Relaxed structures: GaAs

Shear strain was applied to GaAs between [110] and [001]. The strain is the decrease of the right angle between them, in hundredths of a radian. Only the atoms relaxed in the strained cells.

GaAs (F-43m), +1.5% shear strain between [110] and [001], relaxed in PBEsol (VASP):
{"group": "Cm", "cell": {"a": 6.884, "b": 4.003, "c": 4.003, "beta": 124.69}, "sites": [["As", "2a", 0.25, 0.5, 0.2514], ["Ga", "2a", 0, 0, 0.9986]]}

GaAs (F-43m), +3% shear strain between [110] and [001], relaxed in PBEsol (VASP):
{"group": "Cm", "cell": {"a": 6.835, "b": 4.003, "c": 4.003, "beta": 124.11}, "sites": [["As", "2a", 0.2499, 0.5, 0.2528], ["Ga", "2a", 0.0001, 0, 0.9972]]}

GaAs (F-43m), +4.5% shear strain between [110] and [001], relaxed in PBEsol (VASP):
{"group": "Cm", "cell": {"a": 6.786, "b": 4.003, "c": 4.004, "beta": 123.54}, "sites": [["As", "2a", 0.2498, 0.5, 0.2542], ["Ga", "2a", 0.0002, 0, 0.9958]]}
